Hf3Zr5Si8 (Pm)

Hf3Zr5Si8 was built from Hf3Ti5Si8 (Pm; itself made from TiSi by substitution) by replacing Ti by Zr.

How was it computed?
PBE: plane-wave DFT (GPAW), gave the structure
PET-MAD-S 1.6: machine-learned potential, relaxed for itself

Computing times, on virtual CPUs of a shared server
Method | k-points | One run
PBE (GPAW) | 5×9×3 | 6 min on 8 CPUs
SCAN (VASP) | 5×9×3 | not given
PET-MAD-S 1.6 | n/a | under 1 s on 1 CPU
One run is the wall time to compute the 16-atom cell from scratch, at fixed geometry with those k-points, plus any analysis of its bands, orbitals and charges, which differs between methods.

The density of states is a broadened average over interpolated bands, and can be 20% or more from the value at the Fermi level itself.

Where are the atoms?
Monoclinic, Pm (No. 6), with a = 6.972 Å, b = 3.803 Å, c = 10.584 Å, β = 90.0°
Si 1a (0.542, 0, 0.4314), 1b (0.457, 1/2, 0.0686), 1b (0.957, 1/2, 0.1809), 1a (0.043, 0, 0.3200), 1a (0.542, 0, 0.9294), 1b (0.457, 1/2, 0.5707), 1b (0.958, 1/2, 0.6799), 1a (0.044, 0, 0.8190)
Zr 1a (0.675, 0, 0.1869), 1b (0.324, 1/2, 0.3138), 1b (0.824, 1/2, 0.4381), 1a (0.176, 0, 0.0624), 1b (0.824, 1/2, 0.9360)
Hf 1a (0.676, 0, 0.6875), 1b (0.324, 1/2, 0.8119), 1a (0.176, 0, 0.5635)

What does the calculation predict?
Property | PBE | PET-MAD-S 1.6
Formation energy (eV/atom) | −0.901 | −0.942
Volume per atom (Å³) | 17.54 | 17.41
Bulk modulus (GPa) | n/a | 132
Density of states within 0.4 eV of E_F (states/eV per atom) | 0.31 | n/a

It has no band gap in PBE, and the states at the Fermi level are mainly Zr d and Hf d.

What is known of its stability?
At 0 K, PET-MAD-S 1.6 finds no imaginary vibration in a supercell of 32 atoms.